Relaxed structures: AuIn2

Films of AuIn2 with (110) faces were cut to different thicknesses. Each has the bulk's composition, and bare surfaces. The in-plane lattice was held at the bulk's, and all atoms relaxed.

The (110) surface of AuIn2 (Fm-3m), 4.7 Å film, relaxed in PBE:
6
Lattice="4.7298 0 0 0 6.689 0 0 0 15.365" pbc="T T F"
In 0 1.665 6.394
In 0 5.024 6.394
Au 2.365 3.345 6.614
Au 0 0 8.751
In 2.365 1.68 8.971
In 2.365 5.009 8.971

The (110) surface of AuIn2 (Fm-3m), 7.1 Å film, relaxed in PBE:
9
Lattice="4.7298 0 0 0 6.689 0 0 0 17.73" pbc="T T F"
In 0 1.657 6.38
In 0 5.032 6.38
Au 2.365 3.345 6.592
Au 0 0 8.865
In 2.365 1.642 8.865
In 2.365 5.047 8.865
Au 2.365 3.345 11.138
In 0 1.657 11.35
In 0 5.032 11.35

The (110) surface of AuIn2 (Fm-3m), 9.5 Å film, relaxed in PBE:
12
Lattice="4.7298 0 0 0 6.689 0 0 0 20.095" pbc="T T F"
In 0 1.599 6.326
In 0 5.09 6.326
Au 2.365 3.345 6.555
In 2.365 1.648 8.828
In 2.365 5.041 8.828
Au 0 0 8.918
Au 2.365 3.345 11.177
In 0 1.697 11.267
In 0 4.992 11.267
Au 0 0 13.54
In 2.365 1.745 13.769
In 2.365 4.944 13.769

The (110) surface of AuIn2 (Fm-3m), 11.8 Å film, relaxed in PBE:
15
Lattice="4.7298 0 0 0 6.689 0 0 0 22.46" pbc="T T F"
In 0 1.631 6.325
In 0 5.058 6.325
Au 2.365 3.345 6.564
In 2.365 1.648 8.831
In 2.365 5.041 8.831
Au 0 0 8.854
In 0 1.685 11.23
Au 2.365 3.345 11.23
In 0 5.004 11.23
Au 0 0 13.606
In 2.365 1.648 13.629
In 2.365 5.041 13.629
Au 2.365 3.345 15.896
In 0 1.631 16.135
In 0 5.058 16.135
